Relaxed structures: WPd2Pt

Biaxial strain was applied to WPd2Pt in the (001) plane. Positive strain is tensile. Indices refer to the conventional cell of the ordered crystal (I4/mmm). The atoms and the rest of the lattice relaxed, so that the only stress is the imposed one.

WPd2Pt (I4/mmm), relaxed in PBEsol (VASP):
{"group": "I4/mmm", "cell": {"a": 3.823, "c": 8.044}, "sites": [["Pd", "4d", 0, 0.5, 0.25], ["Pt", "2b", 0, 0, 0.5], ["W", "2a", 0, 0, 0]]}

WPd2Pt (I4/mmm), +1.5% biaxial strain in the (001) plane, relaxed in r2SCAN (VASP):
{"group": "I4/mmm", "cell": {"a": 3.896, "c": 8.008}, "sites": [["Pd", "4d", 0, 0.5, 0.25], ["Pt", "2b", 0, 0, 0.5], ["W", "2a", 0, 0, 0]]}

WPd2Pt (I4/mmm), +1.5% biaxial strain in the (001) plane, relaxed in PBEsol (VASP):
{"group": "I4/mmm", "cell": {"a": 3.881, "c": 7.911}, "sites": [["Pd", "4d", 0, 0.5, 0.25], ["Pt", "2b", 0, 0, 0.5], ["W", "2a", 0, 0, 0]]}

WPd2Pt (I4/mmm), +3% biaxial strain in the (001) plane, relaxed in r2SCAN (VASP):
{"group": "I4/mmm", "cell": {"a": 3.954, "c": 7.865}, "sites": [["Pd", "4d", 0, 0.5, 0.25], ["Pt", "2b", 0, 0, 0.5], ["W", "2a", 0, 0, 0]]}

WPd2Pt (I4/mmm), +3% biaxial strain in the (001) plane, relaxed in PBEsol (VASP):
{"group": "I4/mmm", "cell": {"a": 3.938, "c": 7.769}, "sites": [["Pd", "4d", 0, 0.5, 0.25], ["Pt", "2b", 0, 0, 0.5], ["W", "2a", 0, 0, 0]]}

WPd2Pt (I4/mmm), +4.5% biaxial strain in the (001) plane, relaxed in r2SCAN (VASP):
{"group": "I4/mmm", "cell": {"a": 4.011, "c": 7.714}, "sites": [["Pd", "4d", 0, 0.5, 0.25], ["Pt", "2b", 0, 0, 0.5], ["W", "2a", 0, 0, 0]]}

WPd2Pt (I4/mmm), +4.5% biaxial strain in the (001) plane, relaxed in PBEsol (VASP):
{"group": "I4/mmm", "cell": {"a": 3.995, "c": 7.621}, "sites": [["Pd", "4d", 0, 0.5, 0.25], ["Pt", "2b", 0, 0, 0.5], ["W", "2a", 0, 0, 0]]}

WPd2Pt (I4/mmm), +4.5% biaxial strain in the (001) plane, other dimensions held, relaxed in r2SCAN (VASP):
{"group": "I4/mmm", "cell": {"a": 4.011, "c": 8.143}, "sites": [["Pd", "4d", 0, 0.5, 0.25], ["Pt", "2b", 0, 0, 0.5], ["W", "2a", 0, 0, 0]]}

WPd2Pt (I4/mmm), +4.5% biaxial strain in the (001) plane, other dimensions held, relaxed in PBEsol (VASP):
{"group": "I4/mmm", "cell": {"a": 3.995, "c": 8.045}, "sites": [["Pd", "4d", 0, 0.5, 0.25], ["Pt", "2b", 0, 0, 0.5], ["W", "2a", 0, 0, 0]]}
